Relaxed structures: TaNbSe5

A uniaxial stress strained TaNbSe5 along [001]. Positive strain is tensile. Indices refer to the conventional cell of the ordered crystal (Cm). The atoms and the rest of the lattice relaxed, so that the only stress is the imposed one.

TaNbSe5 (Cm), unstable to distortion according to a learned potential, relaxed in PBE (GPAW):
{"group": "Cm", "cell": {"a": 10.168, "b": 8.614, "c": 6.694, "beta": 130.47}, "sites": [["Nb", "2a", 0.2724, 0.5, 0.8887], ["Se", "2a", 0.0131, 0.5, 0.3867], ["Se", "2a", 0.102, 0, 0.3644], ["Se", "2a", 0.4092, 0.5, 0.6712], ["Se", "4b", 0.1995, 0.2915, 0.034], ["Ta", "2a", 0.1952, 0, 0.121]]}

TaNbSe5 (Cm), -3% uniaxial strain along [001], relaxed in PBE (GPAW):
{"group": "Cm", "cell": {"a": 10.021, "b": 8.654, "c": 6.493, "beta": 129.71}, "sites": [["Nb", "2a", 0.2287, 0, 0.3141], ["Se", "2a", 0.092, 0, 0.817], ["Se", "2a", 0.395, 0.5, 0.1357], ["Se", "2a", 0.4873, 0, 0.3143], ["Se", "4b", 0.3009, 0.2078, 0.6096], ["Ta", "2a", 0.3042, 0.5, 0.6997]]}

TaNbSe5 (Cm), -1.5% uniaxial strain along [001], relaxed in PBE (GPAW):
{"group": "Cm", "cell": {"a": 10.148, "b": 8.634, "c": 6.592, "beta": 130.49}, "sites": [["Nb", "2a", 0.2282, 0, 0.3136], ["Se", "2a", 0.0913, 0, 0.8192], ["Se", "2a", 0.3964, 0.5, 0.1325], ["Se", "2a", 0.4869, 0, 0.3208], ["Se", "4b", 0.3009, 0.208, 0.6072], ["Ta", "2a", 0.3044, 0.5, 0.6996]]}

TaNbSe5 (Cm), +1.5% uniaxial strain along [001], relaxed in PBE (GPAW):
{"group": "Cm", "cell": {"a": 10.192, "b": 8.597, "c": 6.791, "beta": 130.54}, "sites": [["Nb", "2a", 0.1959, 0, 0.1108], ["Se", "2a", 0.0595, 0, 0.3252], ["Se", "2a", 0.3678, 0.5, 0.641], ["Se", "2a", 0.4559, 0, 0.6065], ["Se", "4b", 0.2691, 0.2089, 0.9685], ["Ta", "2a", 0.2737, 0.5, 0.8794]]}

TaNbSe5 (Cm), +3% uniaxial strain along [001], relaxed in PBE (GPAW):
{"group": "Cm", "cell": {"a": 10.217, "b": 8.58, "c": 6.891, "beta": 130.55}, "sites": [["Nb", "2a", 0.195, 0, 0.1102], ["Se", "2a", 0.0595, 0, 0.3219], ["Se", "2a", 0.3688, 0.5, 0.6468], ["Se", "2a", 0.4566, 0, 0.5983], ["Se", "4b", 0.2686, 0.2096, 0.9712], ["Ta", "2a", 0.2738, 0.5, 0.8804]]}

TaNbSe5 (Cm), +3% uniaxial strain along [001], other dimensions held, relaxed in PBE (GPAW):
{"group": "Cm", "cell": {"a": 10.298, "b": 8.614, "c": 6.895, "beta": 131.31}, "sites": [["Nb", "2a", 0.1953, 0, 0.1085], ["Se", "2a", 0.0629, 0, 0.3241], ["Se", "2a", 0.3655, 0.5, 0.643], ["Se", "2a", 0.4568, 0, 0.6034], ["Se", "4b", 0.2677, 0.2097, 0.9701], ["Ta", "2a", 0.275, 0.5, 0.8808]]}
